Relaxed structures from a DFT study of K on Bi's site in SrBi2Ta2O9 (Cmc21)

They can include metastable forms and reference structures, such as a clean host or a free molecule. Learned potentials proposed many of the starting structures, and made any amorphous part.

A periodic cell (35 Bi, 1 K, 162 O, 18 Sr and 36 Ta atoms, charge +3, atomic moments summing to 0.9 μB), relaxed in r2SCAN:
252
Lattice="12.5713 8.3291 0 12.5713 -8.3291 0 0 0 -16.6749" pbc="T T T"
K 4.426 0.853 -16.556
O 17.542 -4.957 -16.536
Bi 7.785 4.632 -16.404
Bi 7.528 -1.228 -16.298
Bi 17.583 -1.214 -16.318
Bi 20.108 1.503 -16.302
Bi 17.585 4.269 -16.328
O 10.444 -2.716 -15.517
O 14.645 -2.696 -15.525
O 2.108 0.025 -15.477
O 23.03 0.068 -15.53
O 10.466 2.841 -15.546
O 14.659 2.83 -15.519
O 10.863 -5.489 -15.419
O 14.416 -5.506 -15.42
O 10.854 0.036 -15.395
O 14.279 0.039 -15.405
O 10.901 5.596 -15.424
O 14.224 5.572 -15.405
O 18.889 -2.716 -15.233
O 6.294 -2.776 -15.126
O 18.865 0.064 -15.117
O 18.823 2.809 -15.122
O 6.303 -0.065 -14.99
O 8.64 4.572 -14.257
O 16.537 -1.061 -14.168
O 12.559 -7.15 -14.121
O 12.578 -1.647 -14.089
O 21.196 1.751 -14.144
O 12.546 3.902 -14.07
O 16.516 4.489 -14.145
Ta 10.479 -6.937 -14.012
Sr 12.544 -4.182 -13.959
Ta 10.508 -1.398 -13.999
Ta 14.68 -1.384 -14.006
O 8.651 -1.016 -13.97
Ta 2.137 1.379 -13.973
Sr 12.585 1.382 -13.998
Ta 10.504 4.155 -14.018
Ta 14.685 4.159 -14.012
Sr 12.583 6.957 -13.96
O 3.946 1.761 -13.892
Bi 7.518 -4.353 -13.574
Bi 5.109 -1.533 -13.614
Bi 20.081 -1.577 -13.498
Bi 7.635 1.042 -13.486
Bi 17.598 1.221 -13.539
Bi 17.458 -4.397 -13.32
O 14.701 -2.875 -12.755
O 10.416 2.682 -12.755
O 10.5 -2.881 -12.731
O 2.065 -0.093 -12.703
O 23.036 -0.081 -12.745
O 14.673 2.682 -12.742
O 10.858 -5.612 -12.613
O 14.217 -5.612 -12.618
O 10.923 -0.065 -12.624
O 14.287 -0.067 -12.621
O 10.836 5.485 -12.634
O 14.291 5.486 -12.621
O 6.318 -2.869 -12.351
O 6.323 2.658 -12.391
O 18.835 2.676 -12.358
O 18.792 -2.871 -12.314
O 6.288 -0.126 -12.271
O 18.858 -0.092 -12.336
O 16.51 -4.533 -11.395
O 21.174 -1.775 -11.36
O 8.641 0.935 -11.398
O 8.595 -4.539 -11.307
O 12.598 -3.917 -11.288
O 16.53 1.009 -11.32
O 12.56 1.624 -11.304
O 12.539 7.141 -11.3
Sr 12.563 -6.99 -11.201
Ta 10.43 -4.198 -11.226
Ta 14.591 -4.186 -11.218
O 3.953 -1.782 -11.224
Sr 12.571 -1.398 -11.196
Ta 10.497 1.36 -11.238
Ta 14.685 1.366 -11.231
Sr 12.566 4.152 -11.212
Ta 10.469 6.915 -11.233
Ta 14.689 6.901 -11.221
Bi 17.589 -1.227 -10.753
Bi 5.075 1.469 -10.755
Bi 20.109 1.553 -10.779
Bi 7.555 4.321 -10.752
Bi 17.586 4.364 -10.789
Bi 7.568 -1.287 -10.744
O 10.448 -2.716 -9.959
O 14.71 -2.711 -9.96
O 23.018 0.064 -9.96
O 10.43 2.834 -9.972
O 14.682 2.839 -9.96
O 2.077 0.049 -9.94
O 10.884 -5.508 -9.85
O 14.3 -5.515 -9.837
O 10.859 0.037 -9.842
O 14.274 0.04 -9.845
O 10.843 5.586 -9.849
O 14.239 5.58 -9.842
O 6.302 -2.717 -9.555
O 18.845 -2.701 -9.562
O 6.301 0.055 -9.554
O 18.881 0.078 -9.574
O 6.312 2.847 -9.584
O 18.827 2.843 -9.57
O 3.971 1.715 -8.569
O 21.19 1.78 -8.573
O 8.611 4.531 -8.558
O 16.517 4.543 -8.569
O 12.57 -7.177 -8.506
O 12.578 -1.654 -8.531
Ta 10.478 -1.393 -8.453
Ta 14.682 -1.387 -8.455
O 8.625 -1.031 -8.518
O 16.53 -1.014 -8.543
Ta 2.123 1.374 -8.451
Ta 23.035 1.39 -8.459
O 12.557 3.9 -8.527
Ta 10.47 4.157 -8.457
Ta 14.672 4.171 -8.465
Sr 12.568 -4.181 -8.414
Sr 12.575 1.383 -8.439
Sr 12.562 6.943 -8.444
Bi 17.619 1.249 -8.058
Bi 7.539 -4.353 -8.022
Bi 17.646 -4.369 -7.986
Bi 5.019 -1.57 -8.002
Bi 20.143 -1.577 -8.031
Bi 7.567 1.188 -7.975
O 10.466 -2.865 -7.17
O 14.686 -2.859 -7.167
O 2.127 -0.081 -7.159
O 23.006 -0.082 -7.18
O 10.455 2.678 -7.182
O 14.699 2.689 -7.183
O 10.855 -5.617 -7.064
O 14.312 -5.612 -7.061
O 10.897 -0.069 -7.07
O 14.274 -0.068 -7.067
O 10.861 5.486 -7.073
O 14.269 5.488 -7.071
O 6.3 -2.868 -6.789
O 18.878 -2.87 -6.824
O 6.289 -0.129 -6.806
O 18.897 -0.068 -6.836
O 6.338 2.678 -6.774
O 18.834 2.692 -6.805
O 8.604 -4.565 -5.773
O 3.951 -1.795 -5.774
O 21.205 -1.809 -5.755
O 8.637 0.96 -5.788
O 16.533 0.98 -5.789
O 12.569 7.174 -5.771
Sr 12.575 -6.958 -5.665
O 16.549 -4.503 -5.675
Ta 10.456 -4.198 -5.685
Ta 14.681 -4.197 -5.678
O 12.562 -3.957 -5.729
Sr 12.588 -1.427 -5.678
Ta 10.482 1.347 -5.683
Ta 14.672 1.369 -5.695
O 12.596 1.609 -5.746
Sr 12.57 4.134 -5.673
Ta 10.491 6.916 -5.681
Ta 14.673 6.902 -5.683
Bi 17.587 -1.114 -5.368
Bi 7.533 -1.272 -5.324
Bi 7.631 4.347 -5.289
Bi 20.127 1.586 -5.241
Bi 17.582 4.322 -5.24
Bi 5.054 1.579 -5.14
O 10.427 -2.73 -4.386
O 14.633 -2.739 -4.379
O 2.072 0.027 -4.365
O 23.063 0.055 -4.387
O 10.467 2.824 -4.409
O 14.702 2.823 -4.398
O 10.859 -5.523 -4.29
O 14.278 -5.533 -4.285
O 10.904 0.025 -4.298
O 14.302 0.019 -4.289
O 10.917 5.587 -4.303
O 14.26 5.576 -4.298
O 18.882 -2.636 -4.128
O 6.329 0.066 -4.061
O 6.311 -2.72 -4.03
O 18.867 0.075 -4.044
O 18.823 2.845 -4.018
O 6.291 2.971 -3.963
O 8.658 4.601 -3.082
O 12.548 -1.655 -2.951
O 16.567 -1.173 -3.003
O 8.658 -0.929 -2.986
O 3.969 1.722 -3.05
O 21.183 1.737 -3.023
O 12.584 3.893 -2.969
O 16.519 4.532 -3.022
O 12.575 -7.149 -2.897
Ta 10.464 -6.932 -2.899
Sr 12.56 -4.192 -2.939
Bi 17.591 -3.936 -2.869
Ta 10.544 -1.409 -2.903
Ta 14.708 -1.38 -2.913
Ta 2.134 1.378 -2.905
Sr 12.586 1.385 -2.888
Ta 10.479 4.168 -2.916
Ta 14.665 4.155 -2.912
Sr 12.586 6.958 -2.912
Bi 20.144 -1.461 -2.575
Bi 7.499 -4.373 -2.466
Bi 5.032 -1.658 -2.476
Bi 7.667 0.932 -2.474
Bi 17.616 1.2 -2.421
O 10.442 -2.865 -1.603
O 14.669 -2.858 -1.618
O 2.147 -0.059 -1.567
O 22.996 -0.082 -1.623
O 10.434 2.688 -1.629
O 14.695 2.696 -1.614
O 10.832 -5.588 -1.492
O 14.386 -5.596 -1.478
O 18.932 -2.89 -1.451
O 10.881 -0.059 -1.519
O 14.298 -0.067 -1.523
O 10.884 5.485 -1.516
O 14.261 5.499 -1.517
O 6.347 -0.237 -1.294
O 18.899 -0.116 -1.252
O 6.258 -2.954 -1.25
O 18.838 2.633 -1.243
O 5.767 2.936 -0.855
O 16.645 -4.019 -0.322
O 8.532 -4.537 -0.157
O 12.575 -3.934 -0.174
O 3.939 -1.81 -0.192
O 21.21 -1.808 -0.223
O 8.622 0.927 -0.234
O 16.534 0.987 -0.216
O 12.573 1.581 -0.204
O 12.557 7.195 -0.216
Sr 12.581 -6.958 -0.099
Ta 10.341 -4.197 -0.113
Ta 14.452 -4.138 -0.121
Sr 12.551 -1.35 -0.089
Ta 10.465 1.358 -0.127
Ta 14.678 1.362 -0.119
Sr 12.572 4.103 -0.114
Ta 10.566 6.936 -0.125
Ta 14.67 6.871 -0.112

A periodic cell (16 Bi, 72 O, 8 Sr and 16 Ta atoms), relaxed in HSE06:
112
Lattice="0 0 -11.1166 0 11.1055 -5.5583 12.5713 -2.7764 0" pbc="T T T"
O 10.477 8.388 -15.515
O 1.679 8.369 -15.427
O 6.259 8.475 -15.114
O 8.66 4.555 -14.129
O 0 6.696 -14.095
O 3.912 7.331 -14.129
Ta 10.495 4.178 -14.016
Ta 2.076 6.955 -14.016
Sr 0 9.734 -14.003
Bi 5.029 3.971 -13.456
Bi 7.542 6.748 -13.457
Bi 5.029 9.524 -13.456
O 10.476 2.71 -12.741
O 2.096 5.485 -12.742
O 10.476 8.263 -12.741
O 1.679 2.729 -12.644
O 10.893 5.506 -12.644
O 1.679 8.282 -12.644
O 6.258 2.633 -12.336
O 6.313 5.409 -12.336
O 6.258 8.185 -12.336
O 8.66 0.999 -11.35
O 3.912 3.775 -11.351
O 8.66 6.552 -11.35
O 3.912 9.328 -11.351
O 0 4.409 -11.318
O 0 9.962 -11.318
Sr 0 1.374 -11.222
Ta 10.494 1.38 -11.238
Ta 2.077 4.157 -11.237
Sr 0 6.927 -11.222
Ta 10.494 6.932 -11.238
Ta 2.077 9.709 -11.237
Bi 7.542 -1.191 -10.677
Bi 5.029 1.586 -10.677
Bi 7.542 4.362 -10.677
Bi 5.029 7.139 -10.677
O 2.095 0.06 -9.958
O 10.477 2.835 -9.957
O 2.095 5.613 -9.958
O 10.477 8.388 -9.957
O 10.893 0.04 -9.869
O 1.679 2.817 -9.868
O 10.893 5.592 -9.869
O 1.679 8.369 -9.868
O 6.312 0.146 -9.556
O 6.259 2.922 -9.556
O 6.312 5.698 -9.556
O 6.259 8.475 -9.556
O 8.66 -0.998 -8.571
O 3.912 1.778 -8.57
O 8.66 4.555 -8.571
O 3.912 7.331 -8.57
Ta 10.495 -1.374 -8.458
O 0 1.143 -8.537
Ta 2.076 1.402 -8.457
Ta 10.495 4.178 -8.458
O 0 6.696 -8.537
Ta 2.076 6.955 -8.457
Sr 0 4.181 -8.444
Sr 0 9.734 -8.444
Bi 7.542 1.195 -7.899
Bi 5.029 3.971 -7.898
Bi 7.542 6.748 -7.899
Bi 5.029 9.524 -7.898
O 2.096 -0.067 -7.184
O 10.476 2.71 -7.183
O 2.096 5.485 -7.184
O 10.476 8.263 -7.183
O 10.893 -0.046 -7.086
O 1.679 2.729 -7.085
O 10.893 5.506 -7.086
O 1.679 8.282 -7.085
O 6.313 -0.143 -6.777
O 6.258 2.633 -6.777
O 6.313 5.409 -6.777
O 6.258 8.185 -6.777
O 8.66 0.999 -5.792
O 3.912 3.775 -5.793
O 0 4.409 -5.759
O 8.66 6.552 -5.792
O 3.912 9.328 -5.793
O 0 9.962 -5.759
Sr 0 1.374 -5.663
Ta 10.494 1.38 -5.679
Ta 2.077 4.157 -5.679
Sr 0 6.927 -5.663
Ta 10.494 6.932 -5.679
Ta 2.077 9.709 -5.679
Bi 7.542 -1.191 -5.119
Bi 5.029 1.586 -5.119
Bi 7.542 4.362 -5.119
Bi 5.029 7.139 -5.119
O 2.095 0.06 -4.4
O 10.477 2.835 -4.399
O 2.095 5.613 -4.4
O 10.893 0.04 -4.31
O 1.679 2.817 -4.31
O 10.893 5.592 -4.31
O 6.312 0.146 -3.998
O 6.259 2.922 -3.997
O 6.312 5.698 -3.998
O 8.66 -0.998 -3.012
O 0 1.143 -2.979
O 3.912 1.778 -3.012
Ta 10.495 -1.374 -2.899
Ta 2.076 1.402 -2.899
Sr 0 4.181 -2.886
Bi 7.542 1.195 -2.34
O 2.096 -0.067 -1.626
O 10.893 -0.046 -1.528
O 6.313 -0.143 -1.219

A periodic cell (15 Bi, 1 K, 72 O, 8 Sr and 16 Ta atoms, charge +4), relaxed in HSE06:
112
Lattice="0 0 -11.1166 0 11.1055 -5.5583 12.5713 -2.7764 0" pbc="T T T"
O 10.348 8.414 -15.475
O 1.658 8.385 -15.429
O 6.345 8.304 -15.171
O 8.638 4.594 -14.169
O 3.891 7.302 -14.231
O 12.556 3.927 -14.073
Ta 10.469 4.198 -14.017
Ta 2.039 6.964 -14.019
Sr 0.01 9.757 -13.99
Bi 7.526 6.932 -13.919
Bi 4.938 9.36 -13.466
O 10.475 2.743 -12.722
O 2.161 5.537 -12.69
O 10.853 5.555 -12.662
O 1.685 8.319 -12.653
O 10.347 8.343 -12.712
O 1.865 2.79 -12.606
O 6.228 7.881 -12.456
O 5.759 4.865 -12.3
O 5.118 3.72 -11.744
O 3.914 9.355 -11.416
O 8.641 0.962 -11.339
O 0.075 4.435 -11.306
O 12.545 7.22 -11.33
Sr 0.047 1.419 -11.219
Ta 10.456 1.395 -11.234
Ta 1.988 4.214 -11.227
Sr 12.564 4.213 -11.249
O 8.656 6.438 -11.218
Ta 10.488 6.95 -11.244
Ta 2.081 9.72 -11.249
K 4.554 1.23 -11.006
O 4.08 4.138 -10.88
Bi 7.575 -1.061 -10.718
Bi 5.026 6.916 -10.657
Bi 7.865 4.451 -10.598
O 10.471 2.87 -9.975
O 2.146 0.063 -9.919
O 10.952 0.078 -9.905
O 1.767 2.818 -9.852
O 2.098 5.624 -9.897
O 10.976 5.632 -9.895
O 1.721 8.389 -9.864
O 10.45 8.412 -9.922
O 6.36 5.562 -9.582
O 6.246 8.417 -9.638
O 6.292 -0.012 -9.416
O 6.944 2.688 -9.097
O 8.774 4.715 -8.666
O 8.704 -0.616 -8.57
O 0.032 6.739 -8.574
O 12.507 -1.614 -8.537
Ta 10.624 4.227 -8.454
O 3.957 7.322 -8.534
Sr 0.03 9.774 -8.465
Ta 10.575 -1.325 -8.447
Ta 2.202 1.426 -8.438
O 3.981 1.712 -8.367
Sr 0.046 4.202 -8.444
Ta 2.103 6.99 -8.449
Bi 5.334 3.753 -8.071
Bi 5.032 9.441 -7.978
Bi 7.367 0.973 -7.911
Bi 7.642 6.681 -7.793
O 10.6 2.799 -7.182
O 2.037 -0.014 -7.139
O 10.969 -0.001 -7.093
O 1.719 2.785 -7.065
O 2.073 5.551 -7.112
O 10.922 5.575 -7.091
O 1.67 8.337 -7.092
O 10.441 8.311 -7.147
O 6.444 5.239 -6.795
O 6.232 8.147 -6.815
O 6.284 -0.378 -6.712
O 6.279 2.366 -6.66
O 8.655 1.112 -6.218
O 3.919 9.257 -5.776
Sr 0.026 1.4 -5.676
Ta 10.521 1.407 -5.729
O 12.533 1.642 -5.699
Ta 2.084 4.169 -5.689
Sr 12.569 4.164 -5.655
O 8.656 6.491 -5.736
O 12.562 7.251 -5.708
Ta 2.06 9.721 -5.66
Ta 10.511 6.962 -5.644
O 3.936 3.889 -5.445
Bi 4.925 7.214 -5.287
Bi 7.566 -1.427 -5.161
Bi 5.044 1.34 -5.164
Bi 7.623 4.219 -5.105
O 2.082 0.057 -4.352
O 10.383 2.844 -4.409
O 10.762 0.068 -4.345
O 1.664 2.824 -4.282
O 2.024 5.593 -4.343
O 10.907 5.61 -4.306
O 6.449 0.087 -4.093
O 6.175 2.878 -3.994
O 6.264 5.595 -3.988
Bi 4.648 4.132 -3.225
O 8.639 -0.927 -2.964
O 3.945 1.794 -3.049
O 12.55 -1.549 -2.931
Ta 10.545 -1.372 -2.886
Ta 2.119 1.419 -2.916
Sr 12.551 1.415 -2.935
Bi 7.68 0.936 -2.469
O 2.109 -0.001 -1.57
O 10.897 0.019 -1.54
O 6.357 -0.168 -1.295

A periodic cell (15 Bi, 1 K, 72 O, 8 Sr and 16 Ta atoms, charge +3, net moment 1 μB), relaxed in HSE06:
112
Lattice="0 0 -11.1166 0 11.1055 -5.5583 12.5713 -2.7764 0" pbc="T T T"
O 10.458 8.37 -15.471
O 1.707 8.323 -15.397
O 6.256 8.364 -15.137
O 8.678 4.578 -14.194
O 3.956 7.123 -14.126
Ta 10.497 4.169 -13.997
O 0.005 6.693 -14.033
Ta 2.1 6.948 -13.977
Sr 0.031 9.729 -13.981
Bi 7.586 6.849 -13.633
Bi 5.15 9.605 -13.582
O 10.454 2.704 -12.688
O 2.091 5.495 -12.671
O 10.479 8.278 -12.697
O 1.819 2.755 -12.601
O 6.379 5.438 -12.562
O 10.859 5.507 -12.624
O 1.753 8.303 -12.613
O 6.371 8.25 -12.366
O 5.711 2.948 -11.887
O 4.081 4.297 -11.383
O 8.596 0.959 -11.251
O 0.03 4.384 -11.261
O 8.649 6.539 -11.339
O 12.532 7.156 -11.281
Sr 0.027 1.344 -11.189
Ta 10.399 1.361 -11.208
Ta 1.89 4.18 -11.211
Sr 12.554 4.191 -11.215
Ta 10.584 6.96 -11.214
O 3.968 9.372 -11.183
Ta 2.157 9.689 -11.193
K 4.436 0.837 -10.957
O 4.953 3.401 -10.937
Bi 7.816 4.688 -10.798
Bi 7.538 -1.199 -10.682
Bi 5.04 7.165 -10.739
O 2.123 -0.002 -9.866
O 10.902 0.041 -9.858
O 1.857 2.791 -9.871
O 10.504 2.815 -9.934
O 2.05 5.593 -9.905
O 10.875 5.585 -9.858
O 1.662 8.349 -9.853
O 10.454 8.39 -9.902
O 6.369 5.696 -9.675
O 6.295 8.46 -9.576
O 6.316 -0.07 -9.395
O 8.665 4.571 -8.666
O 3.934 7.316 -8.618
O 8.694 -0.953 -8.451
O 0.004 1.165 -8.532
O 12.561 3.926 -8.501
Ta 10.554 -1.375 -8.437
Ta 2.163 1.385 -8.385
Sr 0.002 4.17 -8.406
Ta 10.521 4.166 -8.432
Ta 2.09 6.955 -8.447
Sr 0.018 9.723 -8.421
O 3.953 1.729 -8.304
Bi 5.039 9.486 -7.999
Bi 7.633 1.045 -7.913
Bi 7.526 6.709 -7.903
Bi 4.927 3.898 -7.689
O 2.049 -0.054 -7.079
O 10.939 -0.031 -7.06
O 10.467 2.717 -7.147
O 1.678 2.755 -7.067
O 2.117 5.512 -7.139
O 10.866 5.514 -7.07
O 1.695 8.292 -7.075
O 10.467 8.277 -7.129
O 6.318 2.633 -6.765
O 6.302 5.394 -6.777
O 6.228 8.16 -6.816
O 6.348 -0.168 -6.719
O 8.665 0.957 -5.823
O 3.948 3.854 -5.793
O 3.919 9.283 -5.757
Sr 0.046 1.364 -5.652
Ta 10.491 1.351 -5.66
Ta 2.022 4.163 -5.651
O 0.028 4.414 -5.736
O 8.642 6.501 -5.743
O 0.014 9.941 -5.724
Sr 12.562 4.155 -5.642
Ta 10.478 6.914 -5.643
Ta 2.052 9.675 -5.645
Bi 7.574 -1.313 -5.255
Bi 4.948 7.204 -5.262
Bi 7.629 4.312 -5.201
Bi 5.111 1.513 -5.088
O 10.497 2.798 -4.362
O 2.014 0.016 -4.311
O 10.919 0.03 -4.295
O 1.731 2.791 -4.285
O 2.067 5.56 -4.333
O 10.918 5.581 -4.293
O 6.319 5.671 -4.09
O 6.403 0.093 -4.033
O 6.25 2.98 -3.942
O 3.978 1.63 -3.032
O 12.561 -1.596 -2.885
Ta 10.574 -1.387 -2.854
O 8.697 -0.882 -2.937
Ta 2.162 1.386 -2.88
Sr 12.569 1.404 -2.901
Bi 5.041 4.438 -2.829
Bi 7.672 0.922 -2.447
O 2.123 -0.026 -1.525
O 10.899 -0.009 -1.483
O 6.381 -0.238 -1.277

A periodic cell (15 Bi, 1 K, 72 O, 8 Sr and 16 Ta atoms, charge +2, net moment 2 μB), relaxed in HSE06:
112
Lattice="0 0 -11.1166 0 11.1055 -5.5583 12.5713 -2.7764 0" pbc="T T T"
O 10.449 8.407 -15.489
O 1.683 8.373 -15.423
O 6.281 8.592 -15.256
O 0.013 6.724 -14.133
O 3.917 7.397 -14.139
Ta 10.482 4.207 -13.983
O 8.647 4.603 -14.006
Ta 2.047 6.972 -13.996
Sr 0 9.775 -14.011
Bi 7.556 6.827 -13.601
Bi 5.029 3.946 -13.461
Bi 4.985 9.52 -13.354
O 10.521 2.743 -12.714
O 2.027 5.533 -12.715
O 10.478 8.257 -12.717
O 1.724 2.739 -12.626
O 10.943 5.519 -12.626
O 1.668 8.307 -12.634
O 6.336 2.729 -12.395
O 6.358 5.487 -12.398
O 6.224 8.143 -12.372
O 8.662 1.054 -11.409
O 3.933 3.964 -11.434
O 8.661 6.479 -11.368
O 3.926 9.366 -11.407
K 4.199 1.211 -11.324
O 12.569 1.604 -11.277
Sr 0.008 1.397 -11.174
Ta 10.494 1.383 -11.215
Ta 2.111 4.176 -11.221
Sr 0.001 6.911 -11.196
Ta 10.551 6.947 -11.223
O 12.554 7.176 -11.244
Ta 2.072 9.71 -11.225
Bi 7.716 4.549 -11.002
Bi 5.054 6.977 -10.732
O 2.117 0.055 -9.913
O 6.118 2.427 -9.854
O 1.786 2.804 -9.856
O 10.47 2.836 -9.93
O 2.069 5.618 -9.92
O 1.699 8.366 -9.858
O 10.466 8.387 -9.95
O 10.84 0.05 -9.845
O 6.441 1.282 -9.846
O 10.851 5.585 -9.848
O 6.348 5.535 -9.687
O 6.244 8.341 -9.572
O 12.543 -1.584 -8.515
O 12.546 3.94 -8.497
Sr 0.005 4.169 -8.465
O 8.634 4.54 -8.522
O 3.931 7.303 -8.529
Ta 10.468 -1.356 -8.432
O 8.635 -0.963 -8.426
Ta 2.116 1.42 -8.411
Ta 10.485 4.167 -8.435
Sr 12.561 6.947 -8.422
Ta 2.082 6.963 -8.441
O 3.915 1.746 -8.28
Bi 7.574 6.522 -8
Bi 5.001 9.446 -7.976
Bi 4.929 3.865 -7.734
Bi 7.852 1.066 -7.6
O 2.066 5.509 -7.153
O 10.563 8.287 -7.159
O 1.999 -0.063 -7.135
O 10.436 2.697 -7.149
O 1.639 2.776 -7.061
O 10.843 5.519 -7.056
O 1.669 8.308 -7.085
O 10.876 -0.012 -7.047
O 6.355 -0.151 -6.757
O 6.357 2.642 -6.779
O 6.274 5.38 -6.768
O 6.306 8.169 -6.811
O 3.928 3.831 -5.848
O 8.618 6.754 -5.826
O 3.899 9.332 -5.824
O 8.674 0.987 -5.675
Sr 0.007 1.376 -5.68
O 12.569 1.676 -5.702
Ta 2.058 4.179 -5.662
Sr 12.559 4.204 -5.653
Ta 10.486 6.949 -5.659
Ta 2.058 9.705 -5.659
O 0 9.965 -5.719
Ta 10.579 1.403 -5.614
Bi 7.615 9.413 -5.613
Bi 5.081 1.46 -5.1
Bi 7.48 4.32 -5.148
Bi 4.94 7.166 -5.082
Bi 7.555 -1.321 -4.996
O 2.127 0.045 -4.377
O 10.462 2.857 -4.365
O 2.138 5.618 -4.376
O 10.906 0.051 -4.27
O 1.702 2.835 -4.305
O 10.836 5.613 -4.295
O 6.259 2.909 -4.075
O 6.253 0.013 -3.964
O 6.319 5.765 -4.018
O 8.649 -1.139 -2.962
O 0.026 1.147 -3.004
O 3.936 1.752 -3.001
Ta 10.519 -1.375 -2.874
Ta 2.068 1.406 -2.907
Sr 0.018 4.2 -2.82
Bi 7.531 1.224 -2.198
O 2.099 -0.021 -1.581
O 10.892 -0.043 -1.515
O 6.373 -0.285 -1.155

A periodic cell (15 Bi, 1 K, 72 O, 8 Sr and 16 Ta atoms, charge +1, net moment 1 μB), relaxed in HSE06:
112
Lattice="0 0 -11.1166 0 11.1055 -5.5583 12.5713 -2.7764 0" pbc="T T T"
O 10.439 8.408 -15.493
O 1.691 8.353 -15.403
O 6.243 8.353 -15.101
O 8.64 4.57 -14.159
O 12.523 3.948 -14.1
O 3.916 7.187 -14.07
Ta 10.477 4.18 -13.999
Ta 2.074 6.966 -13.983
Sr 0.008 9.74 -13.986
Bi 7.51 6.851 -13.63
Bi 5.104 9.594 -13.583
Bi 4.974 4.215 -13.534
O 10.439 2.697 -12.729
O 1.944 5.524 -12.706
O 10.509 8.261 -12.729
O 1.674 2.747 -12.63
O 10.84 5.5 -12.609
O 1.686 8.315 -12.622
O 6.184 2.627 -12.381
O 6.368 5.461 -12.419
O 6.303 8.239 -12.355
O 3.908 4.005 -11.508
O 8.673 0.863 -11.357
O 12.532 1.611 -11.253
O 8.637 6.664 -11.305
O 12.538 7.176 -11.26
Sr 0.023 1.393 -11.178
Ta 10.494 1.386 -11.208
Ta 2.098 4.165 -11.231
Sr 12.566 4.15 -11.208
Ta 10.565 6.97 -11.217
O 3.934 9.342 -11.246
Ta 2.134 9.704 -11.207
O 6.382 2.797 -11.11
K 4.403 1.106 -10.997
Bi 7.825 4.748 -10.754
Bi 7.523 -1.18 -10.698
Bi 5.037 7.127 -10.71
O 2.124 0.031 -9.882
O 1.785 2.797 -9.86
O 10.424 2.84 -9.944
O 2.052 5.608 -9.921
O 10.831 5.595 -9.857
O 1.655 8.364 -9.854
O 10.468 8.416 -9.943
O 10.867 0.045 -9.832
O 6.36 5.7 -9.607
O 6.259 8.455 -9.561
O 6.294 -0.059 -9.405
O 8.639 4.581 -8.558
O 3.915 7.304 -8.588
O 12.565 -1.619 -8.537
O 12.534 3.942 -8.526
Sr 0.013 4.186 -8.458
Ta 2.075 6.965 -8.456
Ta 10.534 -1.36 -8.43
O 8.678 -0.966 -8.402
Ta 2.125 1.415 -8.399
Ta 10.491 4.176 -8.419
Sr 0.002 9.72 -8.416
O 3.919 1.785 -8.312
Bi 7.597 1.034 -7.913
Bi 5.027 9.483 -7.933
Bi 7.519 6.71 -7.837
Bi 4.92 3.898 -7.728
O 10.464 2.704 -7.17
O 2.064 5.519 -7.16
O 10.483 8.261 -7.169
O 2.036 -0.046 -7.103
O 10.943 -0.034 -7.053
O 1.628 2.762 -7.067
O 10.866 5.512 -7.056
O 1.683 8.303 -7.077
O 6.284 2.617 -6.788
O 6.202 8.145 -6.761
O 6.311 -0.164 -6.719
O 6.24 5.417 -6.721
O 3.897 3.858 -5.868
O 8.656 0.958 -5.829
O 8.633 6.569 -5.755
O 3.908 9.349 -5.77
Ta 10.478 1.367 -5.662
Ta 2 4.182 -5.66
O 0.003 4.447 -5.726
O 12.568 7.192 -5.718
Sr 0.027 1.373 -5.646
Sr 12.55 4.181 -5.637
Ta 10.468 6.943 -5.643
Ta 2.064 9.701 -5.647
Bi 7.526 -1.317 -5.216
Bi 4.987 7.081 -5.177
Bi 5.091 1.524 -5.066
Bi 7.543 4.291 -5.095
O 10.436 2.835 -4.395
O 2.075 5.598 -4.359
O 2.08 0.042 -4.335
O 10.902 0.058 -4.288
O 1.708 2.818 -4.298
O 10.87 5.614 -4.287
O 6.365 0.09 -4.019
O 6.235 2.942 -3.964
O 6.284 5.675 -4.009
O 12.565 -1.634 -2.968
O 8.681 -0.965 -2.965
O 3.931 1.762 -2.968
Ta 10.56 -1.379 -2.865
Ta 2.108 1.409 -2.878
Sr 12.566 1.427 -2.852
Bi 7.72 0.929 -2.41
O 2.101 -0.015 -1.545
O 10.914 -0.046 -1.511
O 6.389 -0.26 -1.275
